Relaxed structures: CdZn5S5Se

One point defect at a time was put into CdZn5S5Se: Se-on-S antisite (site 1 of 5); Se-on-S antisite (site 4 of 5); Zn vacancy (site 2 of 5). The perfect cell has 36 atoms. Its lattice was held, and the atoms relaxed.

CdZn5S5Se (Cm), relaxed in r2SCAN:
{"group": "Cm", "cell": {"a": 17.013, "b": 3.878, "c": 7.828, "beta": 103.42}, "sites": [["Cd", "2a", 0.1744, 0.5, 0.8341], ["S", "2a", 0.0837, 0, 0.291], ["S", "2a", 0.2548, 0.5, 0.1452], ["S", "2a", 0.2585, 0.5, 0.6107], ["S", "2a", 0.4113, 0, 0.962], ["S", "2a", 0.4184, 0, 0.4526], ["Se", "2a", 0.0708, 0, 0.7885], ["Zn", "2a", 0.1663, 0.5, 0.3337], ["Zn", "2a", 0.3331, 0, 0.1738], ["Zn", "2a", 0.3391, 0, 0.662], ["Zn", "2a", 0.4926, 0.5, 0.0118], ["Zn", "2a", 0.4971, 0.5, 0.4847]]}

CdZn5S5Se (Cm), relaxed in PBEsol:
{"group": "Cm", "cell": {"a": 16.895, "b": 3.855, "c": 7.775, "beta": 103.41}, "sites": [["Cd", "2a", 0.1745, 0.5, 0.8342], ["S", "2a", 0.0838, 0, 0.2909], ["S", "2a", 0.2547, 0.5, 0.145], ["S", "2a", 0.2585, 0.5, 0.6108], ["S", "2a", 0.4114, 0, 0.9619], ["S", "2a", 0.4183, 0, 0.4528], ["Se", "2a", 0.071, 0, 0.7885], ["Zn", "2a", 0.1661, 0.5, 0.3338], ["Zn", "2a", 0.333, 0, 0.1734], ["Zn", "2a", 0.339, 0, 0.6624], ["Zn", "2a", 0.4926, 0.5, 0.0121], ["Zn", "2a", 0.4971, 0.5, 0.4842]]}

A neutral Se-on-S antisite (site 1 of 5) in CdZn5S5Se (Cm), 36-atom cell, relaxed in r2SCAN:
36
Lattice="-1.8035 -3.8782 7.6176 8.5064 -5.8173 -0.0142 8.5064 5.8173 -0.0142" pbc="T T T"
Zn 8.37 -1.949 0.079
Zn 16.876 0.009 0.059
Zn 8.359 1.94 0.078
S 4.07 -1.958 1.084
S 12.58 0.02 1.102
Se 4.06 1.938 1.083
Zn 5.361 -3.874 1.314
Zn 13.906 -1.874 1.304
Zn 5.398 -0.069 1.311
S 9.387 -5.829 2.209
S 9.387 -1.927 2.215
S 9.404 1.939 2.2
Zn 2.23 -1.94 2.523
Zn 10.73 0.001 2.533
Zn 10.665 -3.878 2.58
S 6.303 -3.874 3.435
S 14.81 -1.935 3.437
S 6.302 -0.008 3.443
Zn 7.571 -5.813 3.685
Zn 7.578 -1.938 3.698
Zn 7.574 1.934 3.664
S 3.317 -1.94 4.615
S 11.806 0 4.632
S 11.793 -3.877 4.654
Zn 4.581 -3.882 5.032
Zn 13.078 -1.94 5.024
Zn 4.573 0.005 5.034
Se 8.285 -5.803 5.986
Se 8.294 -1.942 6.001
Se 8.279 1.928 5.972
Cd 1.441 -1.941 6.253
Cd 9.967 0.004 6.325
Cd 9.969 -3.88 6.363
S 5.267 -7.756 7.318
S 5.283 -3.889 7.308
S 5.281 0.01 7.31

A neutral Se-on-S antisite (site 1 of 5) in CdZn5S5Se (Cm), 36-atom cell, relaxed in PBEsol:
36
Lattice="-1.7905 -3.8546 7.5657 8.4475 -5.7819 -0.0135 8.4475 5.7819 -0.0135" pbc="T T T"
Zn 8.312 -1.937 0.081
Zn 16.76 0.01 0.062
Zn 8.301 1.928 0.081
S 4.04 -1.946 1.074
S 12.491 0.02 1.094
Se 4.032 1.927 1.076
Zn 5.322 -3.85 1.303
Zn 13.811 -1.861 1.295
Zn 5.361 -0.071 1.3
S 9.323 -5.794 2.194
S 9.323 -1.915 2.2
S 9.34 1.927 2.185
Zn 2.212 -1.928 2.507
Zn 10.653 0.001 2.517
Zn 10.586 -3.855 2.565
S 6.258 -3.85 3.413
S 14.707 -1.923 3.417
S 6.258 -0.008 3.422
Zn 7.522 1.922 3.636
Zn 7.519 -5.778 3.658
Zn 7.526 -1.926 3.671
S 11.71 -3.854 4.624
S 3.294 -1.928 4.584
S 11.724 0 4.602
Zn 4.547 -3.859 5.001
Zn 12.985 -1.929 4.993
Zn 4.539 0.005 5.003
Se 8.232 -5.767 5.947
Se 8.225 1.916 5.931
Se 8.24 -1.931 5.961
Cd 1.434 -1.93 6.211
Cd 9.903 -3.856 6.321
Cd 9.9 0.003 6.282
S 5.232 -7.709 7.268
S 5.249 -3.865 7.257
S 5.247 0.01 7.26

A neutral Se-on-S antisite (site 4 of 5) in CdZn5S5Se (Cm), 36-atom cell, relaxed in r2SCAN:
36
Lattice="-1.8035 -3.8782 7.6176 8.5064 -5.8173 -0.0142 8.5064 5.8173 -0.0142" pbc="T T T"
Zn 16.834 0 -0.02
Zn 8.357 -1.937 0.098
Zn 8.358 1.937 0.067
S 4.094 -1.951 1.091
S 12.582 0 1.084
S 4.092 1.951 1.091
Zn 5.366 -3.888 1.314
Zn 13.873 -1.929 1.291
Zn 5.353 0 1.315
Se 9.411 -5.817 2.197
S 9.404 -1.921 2.214
S 9.405 1.921 2.187
Zn 10.783 -3.808 2.536
Zn 2.274 -2.011 2.545
Zn 10.737 0.002 2.523
S 6.284 -3.868 3.448
S 14.791 -1.949 3.425
S 6.299 -0.001 3.433
Zn 7.521 -5.818 3.733
Zn 7.579 -1.938 3.685
Zn 7.584 1.939 3.66
S 11.812 -3.871 4.647
S 11.799 0.005 4.63
S 3.299 -1.951 4.658
Zn 13.072 -1.93 5.023
Zn 4.569 -0.007 5.019
Zn 4.572 -3.88 5.052
Se 8.281 -5.815 6.02
Se 8.291 -1.94 5.991
Se 8.298 1.938 5.96
Cd 9.966 -3.879 6.335
Cd 9.967 -0.002 6.338
Cd 1.454 -1.937 6.351
S 5.256 -7.743 7.307
S 5.262 -3.881 7.325
S 5.255 -0.011 7.294

A neutral Se-on-S antisite (site 4 of 5) in CdZn5S5Se (Cm), 36-atom cell, relaxed in PBEsol:
36
Lattice="-1.7905 -3.8546 7.5657 8.4475 -5.7819 -0.0135 8.4475 5.7819 -0.0135" pbc="T T T"
Zn 16.716 0 -0.019
Zn 8.299 -1.925 0.101
Zn 8.3 1.925 0.069
S 4.064 -1.939 1.081
S 12.494 0 1.076
S 4.063 1.939 1.081
Zn 5.328 -3.865 1.303
Zn 13.776 -1.917 1.28
Zn 5.315 0 1.305
Se 9.347 -5.782 2.182
S 9.341 -1.909 2.2
S 9.341 1.909 2.171
Zn 10.707 -3.784 2.521
Zn 2.257 -2.001 2.529
Zn 10.66 0.002 2.507
S 6.239 -3.844 3.426
S 14.687 -1.938 3.403
S 6.255 0 3.411
Zn 7.532 1.927 3.632
Zn 7.467 -5.782 3.706
Zn 7.527 -1.927 3.657
S 11.729 -3.848 4.618
S 3.275 -1.939 4.628
S 11.716 0.005 4.6
Zn 4.538 -3.857 5.021
Zn 12.98 -1.918 4.992
Zn 4.536 -0.007 4.987
Se 8.245 1.926 5.92
Se 8.227 -5.78 5.98
Se 8.237 -1.928 5.95
Cd 9.9 -3.855 6.294
Cd 1.446 -1.925 6.309
Cd 9.901 -0.002 6.296
S 5.221 -0.011 7.244
S 5.222 -7.695 7.257
S 5.228 -3.857 7.276

A neutral Zn vacancy (site 2 of 5) in CdZn5S5Se (Cm), 36-atom cell, relaxed in r2SCAN:
35
Lattice="-1.8035 -3.8782 7.6176 8.5064 -5.8173 -0.0142 8.5064 5.8173 -0.0142" pbc="T T T"
Zn 8.333 -1.932 0.082
Zn 16.823 -0.048 0.099
Zn 8.304 1.984 0.091
S 4.072 -1.935 1.084
S 12.578 -0.008 1.085
S 4.072 1.947 1.088
Zn 5.352 -3.878 1.314
Zn 13.911 -1.947 1.317
Zn 5.383 0.01 1.341
S 9.427 -5.813 2.211
S 9.395 -1.937 2.19
S 9.402 1.93 2.199
Zn 10.72 -0.003 2.516
Zn 10.754 -3.863 2.564
Zn 2.24 -1.957 2.58
S 6.311 -3.883 3.439
S 6.268 0.001 3.44
S 14.814 -1.941 3.471
Zn 7.537 -1.887 3.643
Zn 7.544 1.884 3.65
Zn 7.599 -5.822 3.669
S 11.817 -3.881 4.606
S 3.32 -1.935 4.61
S 11.795 -0.004 4.624
Zn 4.533 -3.841 5.005
Zn 13.034 -1.983 5.022
Se 8.304 -5.817 6.006
Se -0.23 -3.856 6.008
Se 8.273 -1.954 5.985
Cd 10.054 -3.876 6.296
Cd 1.559 -1.937 6.302
Cd 9.969 0.002 6.325
S 5.266 -7.76 7.32
S 5.263 -3.873 7.289
S 5.259 0.005 7.373

A neutral Zn vacancy (site 2 of 5) in CdZn5S5Se (Cm), 36-atom cell, relaxed in PBEsol:
35
Lattice="-1.7905 -3.8546 7.5657 8.4475 -5.7819 -0.0135 8.4475 5.7819 -0.0135" pbc="T T T"
Zn 8.278 -1.921 0.082
Zn 16.706 -0.05 0.102
Zn 8.248 1.977 0.096
S 4.042 -1.921 1.079
S 12.489 -0.009 1.073
S 4.043 1.934 1.078
Zn 5.314 -3.854 1.302
Zn 13.817 -1.935 1.302
Zn 5.35 0.011 1.336
S 9.364 -5.779 2.196
S 9.332 -1.927 2.179
S 9.339 1.922 2.187
Zn 10.644 -0.002 2.5
Zn 10.679 -3.839 2.555
Zn 2.225 -1.945 2.574
S 6.264 -3.858 3.42
S 14.708 -1.931 3.447
S 6.196 0.001 3.445
Zn 7.545 -5.786 3.642
Zn 7.48 -1.869 3.612
Zn 7.488 1.866 3.618
S 11.76 -3.895 4.577
S 3.32 -1.886 4.587
S 11.709 -0.003 4.597
Zn 4.49 -3.812 4.976
Zn 12.933 -1.976 4.988
Se 8.217 -1.948 5.943
Se 8.255 -5.783 5.965
Se -0.228 -3.827 5.965
Cd 9.995 -3.849 6.243
Cd 1.556 -1.932 6.253
Cd 9.893 0.002 6.286
S 5.23 -3.848 7.242
S 5.232 -7.714 7.267
S 5.216 0.005 7.295
